TiNbSe2Te2 (Pm)

The starting structure is that of TiTe2 (P-3m1), with half of the Te replaced by Se and half of the Ti replaced by Nb in one ordered arrangement.

How was it computed?
The geometry is from PBE (VASP, 450 eV cutoff) under symmetry constraints. Values from the machine-learned potential MACE-MPA-0 follow a separate relaxation.

Computing times, on virtual CPUs of a shared server
Method | k-points | One run
PBE (VASP) | 7×11×6 | 2.5 min on 2 CPUs
r2SCAN (VASP) | 7×11×6 | 3.6 min on 4 CPUs
MACE-MPA-0 | n/a | under 1 s on 1 CPU
One run is the wall time to compute the 6-atom cell from scratch, at fixed geometry with those k-points, plus any analysis of its bands, orbitals and charges, which differs between methods.

The density of states is a broadened average over interpolated bands, and can be 20% or more from the value at the Fermi level itself.

What does the calculation predict?
Property | PBE | MACE-MPA-0
Formation energy (eV/atom) | −0.766 | −0.804
Volume per atom (Å³) | 26.76 | 27.24
Bulk modulus (GPa) | n/a | 19
Density of states at E_F (states/eV per atom) | 0.57 | n/a

It has no band gap in PBE, and the states at the Fermi level are mainly Nb d and Ti d.

What is known of its stability?
At 0 K, MACE-MPA-0 finds no imaginary vibration in a supercell of 24 atoms.

Where are the atoms?
data_TiNbSe2Te2
_symmetry_space_group_name_H-M 'Pm'
_symmetry_Int_Tables_number 6
_cell_length_a 6.273
_cell_length_b 3.604
_cell_length_c 7.108
_cell_angle_alpha 90
_cell_angle_beta 92.38
_cell_angle_gamma 90
loop_
_atom_site_label
_atom_site_fract_x
_atom_site_fract_y
_atom_site_fract_z
Ti1 0.485 0.5 0.0027
Se1 0.1583 0.5 0.7741
Se2 0.3515 0 0.221
Nb1 0.0114 0 0.9983
Te1 0.6536 0 0.7458
Te2 0.8403 0.5 0.2581